Crystal record: Sn7GeAs8Se8 (P2)

Sn7GeAs8Se8 was derived from GeAsSe (Pnna) by replacing 87.5% of the Ge by Sn in an ordered pattern.

We optimised the atoms and lattice with plane-wave r2SCAN+D3(BJ) in our DFT code, keeping the symmetry. We then ran the hybrid HSE06+D3(BJ) (VASP) on the result. For comparison we relaxed it with rVV10 (our DFT code).

Computing times, on virtual CPUs of a shared AMD EPYC server
Method | k-points | One run
r2SCAN+D3(BJ) (our DFT code) | 4×2×2 | 94 s on 2 CPUs
rVV10 (our DFT code) | 4×2×2 | 68 s on 2 CPUs
HSE06+D3(BJ) (VASP) | 2×1×1 | not given
DD-r2SCANH (our DFT code) | 2×1×1 | 60 s on 2 CPUs
One run is the wall time to compute the 24-atom cell from scratch, at fixed geometry with those k-points, plus any analysis of its bands, orbitals and charges, which differs between methods. One run of DD-r2SCANH (our DFT code) leaves out the run for its permittivity.

The crystal is monoclinic, P2 (No. 3), with a = 5.352 Å, b = 11.944 Å, c = 10.834 Å, β = 90.0°. Its sites are Sn 1c (1/2, 0.2329, 0), 1d (1/2, 0.2656, 1/2), 1b (0, 0.7334, 1/2), 2e (0.039, 0.2486, 0.2499), 2e (0.540, 0.7521, 0.2470); Ge 1a (0, 0.7668, 0); As 2e (0.339, 0.8793, 0.4196), 2e (0.163, 0.1203, 0.5797), 2e (0.325, 0.6312, 0.0738), 2e (0.838, 0.3776, 0.0798); Se 2e (0.334, 0.3981, 0.3374), 2e (0.171, 0.6015, 0.6627), 2e (0.341, 0.1005, 0.1641), 2e (0.148, 0.8915, 0.8473).

Property | r2SCAN+D3(BJ) | HSE06+D3(BJ) | rVV10
Band gap (eV) | 1.55 | 1.96 | 0.82
Formation energy (eV/atom) | −0.234 | n/a | −0.165
Volume per atom (Å³) | 28.86 | n/a | 29.78
Bulk modulus (GPa) | n/a | n/a | 25

In r2SCAN+D3(BJ) the gap is indirect; the valence edge is mainly As p and Se p; the conduction edge is mainly As p and Sn s. Local-orbital LDA in the program CP2K disagrees on the volume per atom, giving 26.71 Å³.

At 0 K, r2SCAN+D3(BJ) finds no imaginary vibration at the zone centre. Its r2SCAN+D3(BJ) energy of mixing from GeAsSe and SnAsSe in the Pnna structure is +4 meV/atom.